Cubic YZrAl4 from first principles

YZrAl4 was modelled from YScAl4 (F-43m) by replacing Sc by Zr.

PBEsol: plane-wave DFT, gave the structure
HSE06: hybrid DFT, relaxed for itself
PET-OMat-S: machine-learned potential, relaxed for itself
r2SCAN: meta-GGA DFT, relaxed for itself

Computing times, on virtual CPUs of a shared AMD EPYC server
Method | k-points | One run
PBEsol | 9×9×9 | 15 s on 1 CPU
r2SCAN | 9×9×9 | 19 s on 1 CPU
HSE06 | 7×7×7 | 52 s on 2 CPUs
PET-OMat-S | n/a | under 1 s on 1 CPU
One run is the wall time to compute the 6-atom cell from scratch, at fixed geometry with those k-points, plus any analysis of its bands, orbitals and charges, which differs between methods.

HSE06 tends to make a metal's bands too wide and its moments too large, so a GGA is often nearer to measurement. The density of states is a broadened average over interpolated bands, and can be 20% or more from the value at the Fermi level itself.

The crystal is cubic (F-43m). Its primitive cell in extended XYZ format, in Å:
6
Lattice="0 3.8162 3.8162 3.8162 0 3.8162 3.8162 3.8162 0" pbc="T T T"
Al 4.768 2.864 4.768
Al 4.768 4.768 2.864
Al 2.864 2.864 2.864
Al 2.864 4.768 4.768
Zr 5.724 5.724 5.724
Y 0 0 0

At 0 K, PBEsol finds no imaginary vibration at the zone centre.

Formation energy (eV/atom): PBEsol gives −0.529, HSE06 gives −0.578, PET-OMat-S gives −0.522, r2SCAN gives −0.578
Volume per atom (Å³): PBEsol gives 18.53, HSE06 gives 18.83, PET-OMat-S gives 18.99, r2SCAN gives 18.83
Bulk modulus (GPa): PBEsol gives 101, HSE06 gives 101, PET-OMat-S gives 93, r2SCAN gives 102
Density of states at E_F (states/eV per atom): PBEsol gives 0.37, HSE06 gives 0.27, r2SCAN gives 0.33
Shear modulus (GPa): PBEsol gives 82, HSE06 gives 84, PET-OMat-S gives 77, r2SCAN gives 86
Debye temperature from elasticity (K): PBEsol gives 542, HSE06 gives 548, PET-OMat-S gives 526, r2SCAN gives 556
Highest phonon at Γ (cm⁻¹): PBEsol gives 442, HSE06 gives 437, PET-OMat-S gives 432, r2SCAN gives 439

It has no band gap in PBEsol, and the states at the Fermi level are mainly Zr d and Y d. It has none in HSE06 either.